Relaxed structures: Ba2MnVO6

In Ba2MnVO6, every Ba atom was replaced by Ca or Sr. Each began in the structure of Ba2MnVO6, and the atoms and the lattice relaxed within its symmetry.

Ca2MnVO6 (P4/mmm), spin-polarized, unstable to distortion according to a learned potential, relaxed in PBEsol:
{"group": "P4/mmm", "cell": {"a": 3.758, "c": 7.403}, "sites": [["Ca", "2h", 0.5, 0.5, 0.2634], ["Mn", "1b", 0, 0, 0.5], ["O", "2e", 0, 0.5, 0.5], ["O", "2f", 0, 0.5, 0], ["O", "2g", 0, 0, 0.2497], ["V", "1a", 0, 0, 0]]}

Sr2MnVO6 (Pmm2), held on the lattice of Ba2MnVO6, spin-polarized, relaxed in PBEsol:
{"group": "Pmm2", "cell": {"a": 3.915, "b": 7.72, "c": 3.993}, "sites": [["Mn", "1b", 0, 0.5, 0.9286], ["O", "1a", 0, 0, 0.4511], ["O", "1b", 0, 0.5, 0.4359], ["O", "1c", 0.5, 0, 0.9213], ["O", "1d", 0.5, 0.5, 0.9311], ["O", "2g", 0, 0.2404, 0.9458], ["Sr", "2h", 0.5, 0.2635, 0.4159], ["V", "1a", 0, 0, 0.8885]]}
